Relaxed structures: InCuGa2O4

In InCuGa2O4, every Ga atom was replaced by Al or Sc. Each began in the structure of InCuGa2O4, and the atoms and the lattice relaxed within its symmetry.

InCuGa2O4 (P-6m2), relaxed in PBE (our DFT code):
{"group": "P-6m2", "cell": {"a": 3.027, "c": 12.388}, "sites": [["Cu", "1f", "2/3", "1/3", 0.5], ["Ga", "2g", 0, 0, 0.2674], ["In", "1c", "1/3", "2/3", 0], ["O", "2h", "1/3", "2/3", 0.1849], ["O", "2i", "2/3", "1/3", 0.3494]]}

InCuGa2O4 (P-6m2), relaxed in PBE+U (VASP):
{"group": "P-6m2", "cell": {"a": 3.031, "c": 12.378}, "sites": [["Cu", "1f", "2/3", "1/3", 0.5], ["Ga", "2g", 0, 0, 0.2676], ["In", "1c", "1/3", "2/3", 0], ["O", "2h", "1/3", "2/3", 0.1847], ["O", "2i", "2/3", "1/3", 0.3498]]}

InCuGa2O4 (P-6m2), relaxed in r2SCAN (our DFT code):
{"group": "P-6m2", "cell": {"a": 2.979, "c": 12.248}, "sites": [["Cu", "1f", "2/3", "1/3", 0.5], ["Ga", "2g", 0, 0, 0.2671], ["In", "1c", "1/3", "2/3", 0], ["O", "2h", "1/3", "2/3", 0.1844], ["O", "2i", "2/3", "1/3", 0.349]]}

InCuAl2O4 (P-6m2), relaxed in PBE+U (VASP):
{"group": "P-6m2", "cell": {"a": 2.911, "c": 12.184}, "sites": [["Al", "2g", 0, 0, 0.2677], ["Cu", "1f", "2/3", "1/3", 0.5], ["In", "1c", "1/3", "2/3", 0], ["O", "2h", "1/3", "2/3", 0.1879], ["O", "2i", "2/3", "1/3", 0.3467]]}

InCuSc2O4 (P-6m2), relaxed in PBE+U (VASP):
{"group": "P-6m2", "cell": {"a": 3.216, "c": 12.421}, "sites": [["Cu", "1f", "2/3", "1/3", 0.5], ["In", "1c", "1/3", "2/3", 0], ["O", "2h", "1/3", "2/3", 0.1836], ["O", "2i", "2/3", "1/3", 0.3522], ["Sc", "2g", 0, 0, 0.2688]]}

InCuSc2O4 (P-6m2), relaxed in r2SCAN (our DFT code):
{"group": "P-6m2", "cell": {"a": 3.184, "c": 12.303}, "sites": [["Cu", "1f", "2/3", "1/3", 0.5], ["In", "1c", "1/3", "2/3", 0], ["O", "2h", "1/3", "2/3", 0.1827], ["O", "2i", "2/3", "1/3", 0.3519], ["Sc", "2g", 0, 0, 0.2683]]}

InCuSc2O4 (P-6m2), relaxed in LDA (CP2K):
{"group": "P-6m2", "cell": {"a": 3.137, "c": 12.196}, "sites": [["Cu", "1f", "2/3", "1/3", 0.5], ["In", "1c", "1/3", "2/3", 0], ["O", "2h", "1/3", "2/3", 0.183], ["O", "2i", "2/3", "1/3", 0.3517], ["Sc", "2g", 0, 0, 0.2684]]}

InCuSc2O4 (P-6m2), held on the lattice of InCuGa2O4, relaxed in PBE (our DFT code):
{"group": "P-6m2", "cell": {"a": 3.027, "c": 12.388}, "sites": [["Cu", "1f", "2/3", "1/3", 0.5], ["In", "1c", "1/3", "2/3", 0], ["O", "2h", "1/3", "2/3", 0.1782], ["O", "2i", "2/3", "1/3", 0.3537], ["Sc", "2g", 0, 0, 0.2667]]}

InCuSc2O4 (P-6m2), held on the lattice of InCuGa2O4, relaxed in PBE+U (VASP):
{"group": "P-6m2", "cell": {"a": 3.031, "c": 12.378}, "sites": [["Cu", "1f", "2/3", "1/3", 0.5], ["In", "1c", "1/3", "2/3", 0], ["O", "2h", "1/3", "2/3", 0.1781], ["O", "2i", "2/3", "1/3", 0.3544], ["Sc", "2g", 0, 0, 0.267]]}

InCuSc2O4 (P-6m2), held on the lattice of InCuGa2O4, relaxed in r2SCAN (our DFT code):
{"group": "P-6m2", "cell": {"a": 2.979, "c": 12.247}, "sites": [["Cu", "1f", "2/3", "1/3", 0.5], ["In", "1c", "1/3", "2/3", 0], ["O", "2h", "1/3", "2/3", 0.1768], ["O", "2i", "2/3", "1/3", 0.3541], ["Sc", "2g", 0, 0, 0.2662]]}

InCuSc2O4 (P-6m2), held on the lattice of InCuGa2O4, relaxed in LDA (CP2K):
{"group": "P-6m2", "cell": {"a": 2.964, "c": 12.185}, "sites": [["Cu", "1f", "2/3", "1/3", 0.5], ["In", "1c", "1/3", "2/3", 0], ["O", "2h", "1/3", "2/3", 0.1775], ["O", "2i", "2/3", "1/3", 0.3538], ["Sc", "2g", 0, 0, 0.2665]]}
